Relaxed structures: SrO

In SrO, one O atom in 16 was replaced by N, P or Cl. All runs used one cell of 32 atoms, in which the atoms and the lattice relaxed.

N substituting for O in SrO (Fm-3m), 1 in 16, spin-polarized, relaxed in LDA (Quantum ESPRESSO):
{"group": "Im-3m", "cell": {"a": 10.138}, "sites": [["N", "2a", 0, 0, 0], ["O", "6b", 0, 0, 0.5], ["O", "24h", 0, 0.2509, 0.2509], ["Sr", "8c", 0.25, 0.25, 0.25], ["Sr", "12d", 0, 0.25, 0.5], ["Sr", "12e", 0, 0, 0.2528]]}

P substituting for O in SrO (Fm-3m), 1 in 16, spin-polarized, relaxed in LDA (Quantum ESPRESSO):
{"group": "Im-3m", "cell": {"a": 10.263}, "sites": [["O", "6b", 0, 0, 0.5], ["O", "24h", 0, 0.254, 0.254], ["P", "2a", 0, 0, 0], ["Sr", "8c", 0.25, 0.25, 0.25], ["Sr", "12d", 0, 0.25, 0.5], ["Sr", "12e", 0, 0, 0.2678]]}

Cl substituting for O in SrO (Fm-3m), 1 in 16, spin-polarized, relaxed in LDA (Quantum ESPRESSO):
{"group": "Im-3m", "cell": {"a": 10.207}, "sites": [["Cl", "2a", 0, 0, 0], ["O", "6b", 0, 0, 0.5], ["O", "24h", 0, 0.2504, 0.2504], ["Sr", "8c", 0.25, 0.25, 0.25], ["Sr", "12d", 0, 0.25, 0.5], ["Sr", "12e", 0, 0, 0.2681]]}
